Relaxed structures: CuSnBiSe3

Films of CuSnBiSe3 were cut with (001) or (010) faces. Each has the bulk's composition, and bare surfaces. Indices refer to the conventional cell of the ordered crystal (P21/m). The in-plane lattice was held at the bulk's, and all atoms relaxed.

CuSnBiSe3 (P21/m), relaxed in PBEsol:
{"group": "P2_1/m", "cell": {"a": 8.349, "b": 4.034, "c": 8.941, "beta": 100.04}, "sites": [["Bi", "2e", 0.1637, 0.75, 0.1521], ["Cu", "2e", 0.4301, 0.25, 0.426], ["Se", "2e", 0.0872, 0.75, 0.8267], ["Se", "2e", 0.271, 0.75, 0.4869], ["Se", "2e", 0.4112, 0.25, 0.1434], ["Sn", "2e", 0.3339, 0.25, 0.7361]]}

The (001) surface of CuSnBiSe3 (P21/m), 8.8 Å film, relaxed in HSE06:
12
Lattice="8.5913 0 0 0 4.0495 0 0 0 19.2796" pbc="T T F"
Se 8.125 1.012 6.357
Bi 1.35 3.037 6.534
Se 4.002 1.012 6.6
Sn 5.608 3.037 7.594
Cu 3.063 1.012 8.907
Se 1.618 3.037 9.231
Se 5.373 1.012 10.048
Cu 3.929 3.037 10.373
Sn 1.384 1.012 11.686
Bi 5.641 1.012 12.745
Se 2.989 3.037 12.679
Se 7.458 3.037 12.923

The (001) surface of CuSnBiSe3 (P21/m), 8.8 Å film, relaxed in PBEsol:
12
Lattice="8.349 0 0 0 4.0344 0 0 0 19.2796" pbc="T T F"
Se 3.612 1.009 6.615
Se 7.617 1.009 6.551
Bi 1.141 3.026 6.614
Sn 5.292 3.026 7.596
Cu 2.941 1.009 8.992
Se 1.518 3.026 9.324
Se 5.276 1.009 9.956
Cu 3.853 3.026 10.288
Sn 1.502 1.009 11.684
Bi 5.653 1.009 12.666
Se 3.182 3.026 12.664
Se 7.526 3.026 12.729

The (001) surface of CuSnBiSe3 (P21/m), 8.8 Å film, relaxed in r2SCAN:
12
Lattice="8.4685 0 0 0 4.0754 0 0 0 19.2796" pbc="T T F"
Se 7.963 1.019 6.318
Bi 1.313 3.057 6.448
Se 3.92 1.019 6.662
Sn 5.509 3.057 7.66
Cu 2.988 1.019 8.997
Se 1.582 3.057 9.168
Se 5.31 1.019 10.112
Cu 3.904 3.057 10.283
Sn 1.382 1.019 11.619
Se 2.971 3.057 12.618
Bi 5.578 1.019 12.832
Se 7.397 3.057 12.962

The (010) surface of CuSnBiSe3 (P21/m), 8.1 Å film, relaxed in HSE06:
24
Lattice="9.0546 0.0276 0 -1.4452 8.4644 0 0 0 19.0516" pbc="T T F"
Se 0.019 7.742 6.183
Se 0.727 3.394 6.256
Se 3.559 5.888 6.392
Bi 6.336 7.007 6.657
Sn 6.11 2.953 6.94
Cu 3.048 3.592 6.892
Sn 1.21 5.761 7.798
Bi 1.13 1.364 7.979
Se 7.406 0.662 8.313
Se 4.098 2.194 8.515
Se 6.846 5.118 8.538
Cu 4.337 5.064 8.606
Cu 3.273 3.428 10.445
Se 0.763 3.374 10.514
Se 3.511 6.298 10.537
Se 0.203 7.83 10.739
Bi 6.48 7.128 11.073
Sn 6.399 2.731 11.253
Sn 1.499 5.539 12.111
Cu 4.562 4.9 12.16
Bi 1.273 1.485 12.394
Se 4.051 2.604 12.66
Se 6.883 5.098 12.795
Se 7.59 0.75 12.869

The (010) surface of CuSnBiSe3 (P21/m), 8.1 Å film, relaxed in PBEsol:
24
Lattice="8.9421 -0.0005 0 -1.4541 8.2214 0 0 0 19.0516" pbc="T T F"
Se 0.084 7.497 6.246
Se 0.718 3.313 6.3
Se 3.568 5.591 6.434
Bi 6.259 6.713 6.713
Sn 5.912 2.85 6.941
Cu 2.968 3.379 7.076
Sn 1.169 5.569 7.916
Bi 1.092 1.293 8.081
Se 7.203 0.592 8.36
Cu 4.341 4.82 8.641
Se 6.822 4.838 8.632
Se 4.014 1.994 8.67
Se 0.666 3.383 10.42
Cu 3.147 3.401 10.411
Se 3.474 6.227 10.381
Se 0.285 7.629 10.691
Bi 6.395 6.928 10.971
Sn 6.319 2.652 11.135
Cu 4.52 4.842 11.975
Sn 1.576 5.37 12.11
Bi 1.229 1.508 12.339
Se 3.92 2.63 12.617
Se 7.404 0.724 12.806
Se 6.77 4.908 12.752

The (010) surface of CuSnBiSe3 (P21/m), 8.1 Å film, relaxed in r2SCAN:
24
Lattice="9.3243 -0.1432 0 -1.6475 8.3086 0 0 0 19.0516" pbc="T T F"
Se -0.209 7.591 6.194
Se 0.694 3.402 6.265
Se 3.486 5.776 6.495
Bi 6.282 6.677 6.638
Sn 6.143 2.595 6.916
Cu 2.973 3.501 7.052
Sn 1.065 5.712 7.839
Bi 1.088 1.347 7.982
Se 7.558 0.482 8.319
Se 4.062 1.971 8.482
Se 6.828 4.765 8.505
Cu 4.335 4.921 8.647
Cu 3.342 3.245 10.405
Se 0.849 3.401 10.547
Se 3.615 6.194 10.57
Se 0.119 7.684 10.732
Bi 6.589 6.818 11.069
Sn 6.612 2.453 11.212
Cu 4.704 4.665 11.999
Sn 1.534 5.57 12.136
Bi 1.395 1.488 12.414
Se 4.191 2.39 12.557
Se 6.983 4.764 12.786
Se 7.886 0.574 12.857
